Relaxed structures: Zr4GaSb

One point defect at a time was put into Zr4GaSb: Ga vacancy; Sb vacancy; H interstitial. The perfect cell has 24 atoms. Its lattice was held, and the atoms relaxed.

A neutral Ga vacancy in Zr4GaSb (P4/mcc), 24-atom cell, relaxed in r2SCAN:
{"group": "I422", "cell": {"a": 9.577, "c": 11.289}, "sites": [["Ga", "2a", 0, 0, 0], ["Ga", "4e", 0, 0, 0.2433], ["Sb", "4c", 0, 0.5, 0], ["Sb", "4d", 0, 0.5, 0.25], ["Zr", "16k", 0.0924, 0.2382, 0.6281], ["Zr", "16k", 0.1004, 0.2423, 0.1254]]}

A neutral Ga vacancy in Zr4GaSb (P4/mcc), 24-atom cell, relaxed in PBEsol:
{"group": "I422", "cell": {"a": 9.44, "c": 11.242}, "sites": [["Ga", "2a", 0, 0, 0], ["Ga", "4e", 0, 0, 0.2429], ["Sb", "4c", 0, 0.5, 0], ["Sb", "4d", 0, 0.5, 0.25], ["Zr", "16k", 0.0921, 0.2374, 0.6271], ["Zr", "16k", 0.1013, 0.2424, 0.125]]}

A neutral Sb vacancy in Zr4GaSb (P4/mcc), 24-atom cell, relaxed in r2SCAN:
{"group": "I422", "cell": {"a": 9.577, "c": 11.289}, "sites": [["Ga", "4c", 0, 0.5, 0], ["Ga", "4d", 0, 0.5, 0.25], ["Sb", "2a", 0, 0, 0], ["Sb", "4e", 0, 0, 0.2732], ["Zr", "16k", 0.0965, 0.2599, 0.3764], ["Zr", "16k", 0.0971, 0.2558, 0.8749]]}

A neutral Sb vacancy in Zr4GaSb (P4/mcc), 24-atom cell, relaxed in PBEsol:
{"group": "I422", "cell": {"a": 9.44, "c": 11.242}, "sites": [["Ga", "4c", 0, 0.5, 0], ["Ga", "4d", 0, 0.5, 0.25], ["Sb", "2a", 0, 0, 0], ["Sb", "4e", 0, 0, 0.2697], ["Zr", "16k", 0.096, 0.2584, 0.3775], ["Zr", "16k", 0.098, 0.2562, 0.8751]]}

A neutral H interstitial in Zr4GaSb (P4/mcc), 24-atom cell, relaxed in r2SCAN:
25
Lattice="0 -6.7718 5.6445 6.7718 0 5.6445 -6.7718 0 5.6445" pbc="T T T"
Ga 0.003 -0.003 1.411
Zr 1.004 -2.277 2.812
Zr -2.275 -0.989 2.825
Zr -0.962 -2.301 5.617
Zr -4.481 -0.984 5.636
Zr 2.298 -0.98 5.646
Zr 0.985 -4.483 5.669
Sb -3.33 -3.365 7.042
Ga -0.012 -0.03 7.041
Sb 3.393 -3.383 7.05
Zr 2.304 -5.793 8.454
Zr -0.973 -4.48 8.47
Zr 0.99 -2.29 8.461
Zr -2.294 -0.972 8.477
Ga 0.015 -6.764 9.878
Sb -3.386 -3.388 9.873
Sb 3.378 -3.391 9.873
Zr -2.289 -5.795 11.28
Zr 4.481 -5.798 11.291
Zr 0.983 -4.478 11.313
Zr -0.986 -2.279 11.27
H 0.881 -4.272 13.453
Zr 2.287 -5.78 14.106
Zr -1.02 -4.508 14.114
Ga 0.007 -6.767 15.518

A neutral H interstitial in Zr4GaSb (P4/mcc), 24-atom cell, relaxed in PBEsol:
25
Lattice="0 -6.6752 5.621 6.6752 0 5.621 -6.6752 0 5.621" pbc="T T T"
Ga 0.005 0.001 1.405
Zr 0.99 -2.243 2.804
Zr -2.241 -0.975 2.812
Zr 0.968 -4.416 5.633
Zr -0.946 -2.271 5.595
Zr -4.415 -0.966 5.613
Zr 2.267 -0.963 5.625
Sb -3.284 -3.318 7.015
Sb 3.341 -3.337 7.022
Ga -0.012 -0.026 7.015
Zr 2.275 -5.715 8.423
Zr -0.957 -4.413 8.436
Zr 0.971 -2.26 8.426
Zr -2.264 -0.955 8.44
Ga 0.015 -6.666 9.838
Sb -3.334 -3.336 9.833
Sb 3.329 -3.341 9.833
Zr -2.259 -5.715 11.232
Zr 4.415 -5.718 11.245
Zr -0.968 -2.251 11.233
Zr 0.967 -4.411 11.263
H 0.873 -4.214 13.371
Zr 2.257 -5.701 14.056
Zr -1.008 -4.444 14.059
Ga 0.004 -6.673 15.455
